Relaxed structures: NaMgF3

Films of NaMgF3 with (001) faces were cut to different thicknesses. Each has the bulk's composition, and bare surfaces. The in-plane lattice was held at the bulk's, and all atoms relaxed.

NaMgF3 (Pnma), relaxed in r2SCAN:
{"group": "Pnma", "cell": {"a": 5.483, "b": 7.622, "c": 5.319}, "sites": [["F", "4c", 0.031, 0.75, 0.595], ["F", "8d", 0.2039, 0.5497, 0.201], ["Mg", "4b", 0, 0, 0.5], ["Na", "4c", 0.0522, 0.25, 0.9861]]}

NaMgF3 (Pnma), relaxed in r2SCAN+rVV10:
{"group": "Pnma", "cell": {"a": 5.465, "b": 7.589, "c": 5.293}, "sites": [["F", "4c", 0.0314, 0.75, 0.5965], ["F", "8d", 0.2031, 0.5505, 0.1999], ["Mg", "4b", 0, 0, 0.5], ["Na", "4c", 0.0537, 0.25, 0.9855]]}

The (001) surface of NaMgF3 (Pnma), 5.4 Å film, relaxed in r2SCAN:
20
Lattice="5.4832 0 0 0 7.6222 0 0 0 17.8457" pbc="T T F"
F 1.715 0 6.658
F 1.715 3.811 6.658
Na 2.824 1.906 7.161
Na 2.824 5.717 7.16
F 5.253 1.906 7.35
F 5.254 5.717 7.347
Mg 0.134 0 7.698
Mg 0.134 3.811 7.698
F 3.781 3.812 8.444
F 3.781 7.621 8.444
F 1.04 3.812 9.401
F 1.04 7.621 9.401
Mg 2.875 0 10.148
Mg 2.875 3.811 10.148
F 2.512 1.906 10.496
F 2.512 5.717 10.499
Na 0.082 1.906 10.685
Na 0.082 5.717 10.686
F 4.457 0 11.188
F 4.457 3.811 11.188

The (001) surface of NaMgF3 (Pnma), 5.4 Å film, relaxed in PBEsol:
20
Lattice="5.5053 0 0 0 7.6692 0 0 0 17.8457" pbc="T T F"
F 1.72 0 6.646
F 1.72 3.834 6.646
Na 2.828 1.917 7.133
Na 2.828 5.752 7.13
F 5.277 1.917 7.34
F 5.277 5.752 7.336
Mg 0.138 0 7.699
Mg 0.138 3.835 7.699
F 3.801 3.836 8.436
F 3.801 7.668 8.436
F 1.048 3.836 9.409
F 1.048 7.668 9.409
Mg 2.891 0 10.147
Mg 2.891 3.835 10.147
F 2.524 1.917 10.506
F 2.524 5.752 10.509
Na 0.075 1.917 10.713
Na 0.075 5.752 10.716
F 4.473 0 11.2
F 4.473 3.834 11.2

The (001) surface of NaMgF3 (Pnma), 5.4 Å film, relaxed in r2SCAN+rVV10:
20
Lattice="5.4647 0 0 0 7.589 0 0 0 17.8457" pbc="T T F"
F 1.716 0 6.662
F 1.716 3.794 6.662
Na 2.818 1.897 7.174
Na 2.818 5.692 7.172
F 5.23 1.897 7.345
F 5.23 5.692 7.342
Mg 0.132 0 7.694
Mg 0.132 3.795 7.694
F 3.767 3.796 8.45
F 3.767 7.588 8.45
F 1.034 3.796 9.396
F 1.034 7.588 9.396
Mg 2.864 0 10.151
Mg 2.864 3.795 10.151
F 2.497 1.897 10.501
F 2.497 5.692 10.504
Na 0.085 1.897 10.672
Na 0.085 5.692 10.674
F 4.448 0 11.184
F 4.448 3.794 11.184

The (001) surface of NaMgF3 (Pnma), 8.0 Å film, relaxed in r2SCAN:
30
Lattice="5.4832 0 0 0 7.6222 0 0 0 20.524" pbc="T T F"
F 1.713 0.059 6.7
F 1.713 3.752 6.7
F 5.184 5.717 7.061
Na 2.782 5.717 7.227
Na 2.75 1.906 7.485
F 5.286 1.906 7.724
Mg 0.095 3.895 7.659
Mg 0.095 7.539 7.659
F 3.824 4.009 8.578
F 3.824 7.424 8.578
F 1.031 4.165 9.326
F 1.031 7.269 9.326
F 2.467 1.906 9.815
Na 0.186 1.906 10.115
Mg 2.742 0 10.262
Mg 2.742 3.811 10.262
Na 5.297 5.717 10.409
F 3.016 5.717 10.709
F 4.452 0.354 11.198
F 4.452 3.457 11.198
F 1.659 0.198 11.946
F 1.659 3.613 11.946
F 0.197 5.717 12.8
Mg 5.389 0.084 12.865
Mg 5.389 3.727 12.865
Na 2.733 5.717 13.039
Na 2.701 1.906 13.297
F 0.299 1.906 13.463
F 3.771 3.87 13.824
F 3.771 7.564 13.824

The (001) surface of NaMgF3 (Pnma), 8.0 Å film, relaxed in PBEsol:
30
Lattice="5.5053 0 0 0 7.6692 0 0 0 20.524" pbc="T T F"
F 1.704 0.045 6.673
F 1.704 3.79 6.673
F 5.182 5.752 7.061
Na 2.782 5.752 7.199
Na 2.72 1.917 7.464
Mg 0.089 3.92 7.649
Mg 0.089 7.584 7.649
F 5.328 1.917 7.703
F 3.832 4.001 8.561
F 3.832 7.503 8.561
F 1.035 4.188 9.32
F 1.035 7.315 9.32
F 2.461 1.917 9.837
Na 0.161 1.917 10.097
Mg 2.753 0 10.262
Mg 2.753 3.835 10.262
Na 5.345 5.752 10.427
F 3.045 5.752 10.687
F 4.47 0.354 11.204
F 4.47 3.481 11.204
F 1.673 0.166 11.963
F 1.673 3.669 11.963
F 0.178 5.752 12.821
Mg 5.417 0.085 12.875
Mg 5.417 3.749 12.875
Na 2.785 5.752 13.06
Na 2.724 1.917 13.325
F 0.323 1.917 13.463
F 3.801 3.879 13.851
F 3.801 7.624 13.851

The (001) surface of NaMgF3 (Pnma), 8.0 Å film, relaxed in r2SCAN+rVV10:
30
Lattice="5.4647 0 0 0 7.589 0 0 0 20.524" pbc="T T F"
F 1.717 0.065 6.714
F 1.717 3.73 6.714
F 5.17 5.692 7.054
Na 2.772 5.692 7.243
Na 2.76 1.897 7.495
F 5.258 1.897 7.735
Mg 0.097 3.879 7.664
Mg 0.097 7.505 7.664
F 3.815 4.007 8.588
F 3.815 7.377 8.588
F 1.028 4.153 9.329
F 1.028 7.23 9.329
F 2.462 1.897 9.802
Na 0.194 1.897 10.117
Mg 2.732 0 10.262
Mg 2.732 3.794 10.262
Na 5.271 5.692 10.407
F 3.003 5.692 10.722
F 4.437 0.359 11.195
F 4.437 3.436 11.195
F 1.65 0.212 11.936
F 1.65 3.582 11.936
F 0.207 5.692 12.789
Mg 5.368 0.084 12.86
Mg 5.368 3.71 12.86
Na 2.705 5.692 13.029
Na 2.692 1.897 13.281
F 0.294 1.897 13.47
F 3.747 3.859 13.81
F 3.747 7.524 13.81

The (001) surface of NaMgF3 (Pnma), 10.7 Å film, relaxed in r2SCAN:
40
Lattice="5.4832 0 0 0 7.6222 0 0 0 23.2023" pbc="T T F"
F 1.751 0.069 6.718
F 1.751 3.742 6.718
F 5.238 5.717 7.062
Na 2.805 5.717 7.222
Na 2.807 1.906 7.459
F 5.235 1.906 7.659
Mg 0.119 3.877 7.661
Mg 0.119 7.556 7.661
F 3.865 4.068 8.61
F 3.865 7.365 8.61
F 1.027 4.131 9.337
F 1.027 7.302 9.337
F 2.535 1.906 9.752
Mg 2.752 0.007 10.24
Mg 2.752 3.804 10.24
Na 0.266 1.906 10.329
Na 5.205 5.717 10.295
F 2.938 5.717 10.699
F 4.388 0.363 11.316
F 4.388 3.448 11.316
F 1.646 0.363 11.887
F 1.646 3.448 11.887
F 0.196 5.717 12.503
Na 3.008 1.906 12.873
Na 2.464 5.717 12.908
Mg 0.01 0.007 12.962
Mg 0.01 3.804 12.962
F 5.277 1.906 13.45
F 3.768 4.131 13.865
F 3.768 7.302 13.865
F 1.124 4.068 14.593
F 1.124 7.365 14.593
F 2.494 1.906 15.544
Mg 2.86 3.877 15.541
Mg 2.86 7.556 15.541
Na 0.065 1.906 15.743
Na 0.063 5.717 15.98
F 2.497 5.717 16.14
F 4.492 0.069 16.484
F 4.492 3.742 16.484

The (001) surface of NaMgF3 (Pnma), 10.7 Å film, relaxed in PBEsol:
40
Lattice="5.5053 0 0 0 7.6692 0 0 0 23.2023" pbc="T T F"
F 1.753 0.061 6.686
F 1.753 3.773 6.686
F 5.249 5.752 7.042
Na 2.816 5.752 7.183
Na 2.802 1.917 7.425
F 5.253 1.917 7.602
Mg 0.118 3.9 7.636
Mg 0.118 7.604 7.636
F 3.883 4.076 8.587
F 3.883 7.428 8.587
F 1.032 4.148 9.321
F 1.032 7.356 9.321
F 2.547 1.917 9.753
Mg 2.767 0.008 10.225
Mg 2.767 3.827 10.225
Na 0.26 1.917 10.334
Na 5.252 5.752 10.302
F 2.956 5.752 10.673
F 4.405 0.355 11.319
F 4.405 3.48 11.319
F 1.653 0.355 11.884
F 1.653 3.48 11.884
F 0.203 5.752 12.529
Na 3.013 1.917 12.868
Na 2.499 5.752 12.901
Mg 0.014 0.008 12.977
Mg 0.014 3.827 12.977
F 5.299 1.917 13.449
F 3.785 4.148 13.882
F 3.785 7.356 13.882
F 1.13 4.076 14.616
F 1.13 7.428 14.616
F 2.501 1.917 15.6
Mg 2.871 3.9 15.566
Mg 2.871 7.604 15.566
Na 0.05 1.917 15.778
Na 0.063 5.752 16.019
F 2.497 5.752 16.16
F 4.506 0.061 16.516
F 4.506 3.773 16.516

The (001) surface of NaMgF3 (Pnma), 10.7 Å film, relaxed in r2SCAN+rVV10:
40
Lattice="5.4647 0 0 0 7.589 0 0 0 23.2023" pbc="T T F"
F 1.752 0.072 6.737
F 1.752 3.722 6.737
F 5.221 5.692 7.066
Na 2.794 5.692 7.247
Na 2.806 1.897 7.478
F 5.215 1.897 7.687
Mg 0.119 3.862 7.674
Mg 0.119 7.522 7.674
F 3.853 4.061 8.625
F 3.853 7.323 8.625
F 1.022 4.12 9.347
F 1.022 7.263 9.347
F 2.524 1.897 9.75
Mg 2.741 0.007 10.25
Mg 2.741 3.787 10.25
Na 0.264 1.897 10.321
Na 5.176 5.692 10.292
F 2.926 5.692 10.716
F 4.374 0.37 11.314
F 4.374 3.425 11.314
F 1.642 0.37 11.888
F 1.642 3.425 11.888
F 0.194 5.692 12.486
Na 2.996 1.897 12.881
Na 2.444 5.692 12.91
Mg 0.009 0.007 12.953
Mg 0.009 3.787 12.953
F 5.256 1.897 13.453
F 3.755 4.12 13.855
F 3.755 7.263 13.855
F 1.12 4.061 14.578
F 1.12 7.323 14.578
F 2.483 1.897 15.515
Mg 2.851 3.862 15.529
Mg 2.851 7.522 15.529
Na 0.073 1.897 15.725
Na 0.062 5.692 15.955
F 2.488 5.692 16.137
F 4.484 0.072 16.465
F 4.484 3.722 16.465
